Relaxed structures: Cu3Al

One point defect at a time was put into Cu3Al: Al vacancy; Cu-on-Al antisite; Al-on-Cu antisite (site 2 of 2). The perfect cell has 32 atoms. Its lattice was held, and the atoms relaxed.

Cu3Al (P4/mmm), relaxed in PBE (VASP):
{"group": "P4/mmm", "cell": {"a": 3.7, "c": 3.67}, "sites": [["Al", "1c", 0.5, 0.5, 0], ["Cu", "1a", 0, 0, 0], ["Cu", "2e", 0, 0.5, 0.5]]}

A neutral Al vacancy in Cu3Al (P4/mmm), 32-atom cell, relaxed in PBE (VASP):
{"group": "I4/mmm", "cell": {"a": 7.4, "c": 14.681}, "sites": [["Al", "2a", 0, 0, 0], ["Al", "4c", 0, 0.5, 0], ["Al", "4d", 0, 0.5, 0.25], ["Al", "4e", 0, 0, 0.2518], ["Cu", "8f", 0.25, 0.25, 0.25], ["Cu", "8h", 0.2465, 0.2465, 0.5], ["Cu", "16n", 0, 0.2479, 0.3765], ["Cu", "16n", 0, 0.2494, 0.1249]]}

A neutral Cu-on-Al antisite in Cu3Al (P4/mmm), 32-atom cell, relaxed in PBE (VASP):
{"group": "I4/mmm", "cell": {"a": 7.4, "c": 14.681}, "sites": [["Al", "2a", 0, 0, 0], ["Al", "4c", 0, 0.5, 0], ["Al", "4d", 0, 0.5, 0.25], ["Al", "4e", 0, 0, 0.2511], ["Cu", "2b", 0, 0, 0.5], ["Cu", "8f", 0.25, 0.25, 0.25], ["Cu", "8h", 0.2495, 0.2495, 0.5], ["Cu", "16n", 0, 0.2495, 0.1253], ["Cu", "16n", 0, 0.2496, 0.3757]]}

A neutral Al-on-Cu antisite (site 2 of 2) in Cu3Al (P4/mmm), 32-atom cell, relaxed in PBE (VASP):
{"group": "Immm", "cell": {"a": 7.4, "b": 7.4, "c": 14.681}, "sites": [["Al", "2a", 0, 0, 0], ["Al", "8l", 0, 0.2505, 0.3761], ["Al", "8l", 0, 0.26, 0.1295], ["Cu", "2b", 0, 0.5, 0.5], ["Cu", "2c", 0, 0, 0.5], ["Cu", "2d", 0, 0.5, 0], ["Cu", "4i", 0, 0, 0.251], ["Cu", "4j", 0, 0.5, 0.2535], ["Cu", "8k", 0.25, 0.25, 0.25], ["Cu", "8m", 0.2459, 0, 0.1248], ["Cu", "8m", 0.2479, 0, 0.3751], ["Cu", "8n", 0.2464, 0.2506, 0]]}
